Relaxed structures: Ta2AsP

One point defect at a time was put into Ta2AsP: P vacancy; Ta interstitial; Li interstitial. The perfect cell has 36 atoms. Its lattice was held, and the atoms relaxed.

A neutral P vacancy in Ta2AsP (Imm2), 36-atom cell, relaxed in PBE:
{"group": "Imm2", "cell": {"a": 10.134, "b": 10.253, "c": 11.59}, "sites": [["As", "2a", 0, 0, 0.917], ["As", "4c", 0.1648, 0.5, 0.4136], ["As", "4d", 0, 0.3374, 0.9207], ["As", "8e", 0.1673, 0.1667, 0.416], ["P", "4c", 0.1668, 0, 0.6685], ["P", "4d", 0, 0.1712, 0.1674], ["P", "8e", 0.1667, 0.334, 0.6679], ["Ta", "2a", 0, 0, 0.5065], ["Ta", "2b", 0, 0.5, 0.7459], ["Ta", "4c", 0.1641, 0, 0.2442], ["Ta", "4c", 0.1689, 0.5, 0.008], ["Ta", "4d", 0, 0.1672, 0.7456], ["Ta", "4d", 0, 0.3332, 0.505], ["Ta", "8e", 0.1666, 0.1665, 0.0045], ["Ta", "8e", 0.1701, 0.3325, 0.244]]}

A neutral Ta interstitial in Ta2AsP (Imm2), 36-atom cell, relaxed in PBE:
37
Lattice="5.1267 -5.0671 -5.7951 5.1267 5.0671 5.7951 -5.1267 -5.0671 5.7951" pbc="T T T"
Ta 5.086 -3.378 -2.974
As 3.393 -3.378 -0.91
As 3.393 -6.36 -0.756
Ta 8.52 -1.622 -0.057
Ta 1.566 -4.99 0.124
Ta 1.566 -1.766 0.124
Ta 5.221 -1.766 0.124
Ta 1.639 -8.445 0.159
P 8.52 0.024 1.888
P 1.695 -6.738 1.967
P 1.664 -3.378 2.009
P 5.123 -3.378 2.009
P 1.695 -0.018 1.967
P 5.092 -0.018 1.967
Ta -0.027 -5.141 2.796
Ta -0.027 -1.615 2.796
Ta 6.814 -1.615 2.796
Ta 3.393 1.689 2.783
Ta 6.828 1.689 2.821
Ta 3.393 -5.043 2.863
Ta 3.393 -1.714 2.863
Ta -1.733 -3.378 3.91
As 1.651 -5.052 4.819
As 5.137 -5.052 4.819
As 1.651 -1.704 4.819
As 5.137 -1.704 4.819
As 1.721 1.689 4.752
As 5.066 1.689 4.752
As -1.733 -5.463 5.039
Ta 3.394 -0.067 5.738
Ta 3.394 -3.378 5.806
Ta 0.095 0.077 5.919
Ta 0.021 -3.378 5.954
P 3.393 1.689 7.386
P 3.393 -1.713 7.683
P -0.035 -1.671 7.763
Ta 1.687 -0.074 8.591

A neutral Li interstitial in Ta2AsP (Imm2), 36-atom cell, relaxed in PBE:
{"group": "Imm2", "cell": {"a": 10.134, "b": 10.253, "c": 11.59}, "sites": [["As", "2b", 0, 0.5, 0.24], ["As", "4c", 0.1674, 0, 0.7557], ["As", "4d", 0, 0.1662, 0.2526], ["As", "8e", 0.167, 0.3324, 0.7547], ["Li", "2b", 0, 0.5, 0.4241], ["P", "2a", 0, 0, 0.5054], ["P", "4c", 0.1658, 0.5, 0.0021], ["P", "4d", 0, 0.3206, 0.5108], ["P", "8e", 0.1679, 0.1658, 0.0042], ["Ta", "2a", 0, 0, 0.0811], ["Ta", "2b", 0, 0.5, 0.8404], ["Ta", "4c", 0.1662, 0, 0.3419], ["Ta", "4c", 0.1682, 0.5, 0.5856], ["Ta", "4d", 0, 0.166, 0.8424], ["Ta", "4d", 0, 0.3304, 0.0782], ["Ta", "8e", 0.1659, 0.3316, 0.3414], ["Ta", "8e", 0.17, 0.1644, 0.5834]]}
